Relaxed structures: Ga2AlN3

The amount of C in Ga2AlN3 was varied, by putting it in place of one N atom (site 5 of 6) in cells of 36 and 12 atoms. In each cell the atoms and the lattice relaxed.

C substituting for N (site 5 of 6) in Ga2AlN3 (P3m1), 5.56% C, spin-polarized, relaxed in PBE (VASP):
{"group": "P31m", "cell": {"a": 5.522, "c": 15.613}, "sites": [["Al", "1a", 0, 0, 0.5024], ["Al", "2b", "1/3", "2/3", 0.502], ["Al", "3c", 0, 0.334, 0.6617], ["C", "1a", 0, 0, 0.9543], ["Ga", "1a", 0, 0, 0.1681], ["Ga", "1a", 0, 0, 0.8282], ["Ga", "2b", "1/3", "2/3", 0.1697], ["Ga", "2b", "1/3", "2/3", 0.8277], ["Ga", "3c", 0, 0.3318, 0.0001], ["Ga", "3c", 0, 0.3328, 0.338], ["N", "1a", 0, 0, 0.2951], ["N", "1a", 0, 0, 0.6244], ["N", "2b", "1/3", "2/3", 0.2961], ["N", "2b", "1/3", "2/3", 0.6238], ["N", "2b", "1/3", "2/3", 0.9559], ["N", "3c", 0, 0.333, 0.465], ["N", "3c", 0, 0.3357, 0.7837], ["N", "3c", 0, 0.3357, 0.1271]]}

C substituting for N (site 5 of 6) in Ga2AlN3 (P3m1), 16.7% C, spin-polarized, relaxed in PBE (VASP):
12
Lattice="1.5914 -2.7563 0 1.5914 2.7563 0 0 0 15.8202" pbc="T T T"
C 0 0 0.758
Ga 0 0 2.774
N 1.591 0.919 3.486
Al 1.591 0.919 5.382
N 0 0 5.984
Al 0 0 7.882
N 1.591 0.919 8.474
Ga 1.591 0.919 10.447
N 0 0 11.119
Ga 0 0 13.087
N 1.591 0.919 13.757
Ga 1.591 0.919 15.726
